Relaxed structures: WRh3

In WRh3, every W atom was replaced by Cr, Mo or Ta. Each began in the structure of WRh3, and the atoms and the lattice relaxed within its symmetry.

WRh3 (P63/mmc), relaxed in SOGGA (VASP):
{"group": "P6_3/mmc", "cell": {"a": 5.423, "c": 4.319}, "sites": [["Rh", "6h", 0.1665, 0.3329, 0.75], ["W", "2c", "1/3", "2/3", 0.25]]}

TaRh3 (P63/mmc), held on the lattice of WRh3, relaxed in r2SCAN (our DFT code):
{"group": "P6_3/mmc", "cell": {"a": 5.465, "c": 4.342}, "sites": [["Rh", "6h", 0.1645, 0.3289, 0.75], ["Ta", "2c", "1/3", "2/3", 0.25]]}

TaRh3 (P63/mmc), held on the lattice of WRh3, relaxed in PBEsol (our DFT code):
{"group": "P6_3/mmc", "cell": {"a": 5.439, "c": 4.328}, "sites": [["Rh", "6h", 0.1643, 0.3286, 0.75], ["Ta", "2c", "1/3", "2/3", 0.25]]}

TaRh3 (P63/mmc), held on the lattice of WRh3, relaxed in HSE06 (our DFT code):
{"group": "P6_3/mmc", "cell": {"a": 5.449, "c": 4.3}, "sites": [["Rh", "6h", 0.164, 0.3279, 0.75], ["Ta", "2c", "1/3", "2/3", 0.25]]}
